Relaxed structures: AuIn2

In AuIn2, every In atom was replaced by Al or Ga. Each began in the structure of AuIn2, and the atoms and the lattice relaxed within its symmetry.

AuGa2 (Fm-3m), relaxed in SCAN (GPAW):
{"group": "Fm-3m", "cell": {"a": 6.014}, "sites": [["Au", "4a", 0, 0, 0], ["Ga", "8c", 0.25, 0.25, 0.25]]}

AuAl2 (Fm-3m), held on the lattice of AuIn2, relaxed in PBEsol (VASP):
{"group": "Fm-3m", "cell": {"a": 6.535}, "sites": [["Al", "8c", 0.25, 0.25, 0.25], ["Au", "4a", 0, 0, 0]]}

AuAl2 (Fm-3m), held on the lattice of AuIn2, relaxed in PBE (Quantum ESPRESSO):
{"group": "Fm-3m", "cell": {"a": 6.688}, "sites": [["Al", "8c", 0.25, 0.25, 0.25], ["Au", "4a", 0, 0, 0]]}

AuAl2 (Fm-3m), held on the lattice of AuIn2, relaxed in SCAN (GPAW):
{"group": "Fm-3m", "cell": {"a": 6.485}, "sites": [["Al", "8c", 0.25, 0.25, 0.25], ["Au", "4a", 0, 0, 0]]}
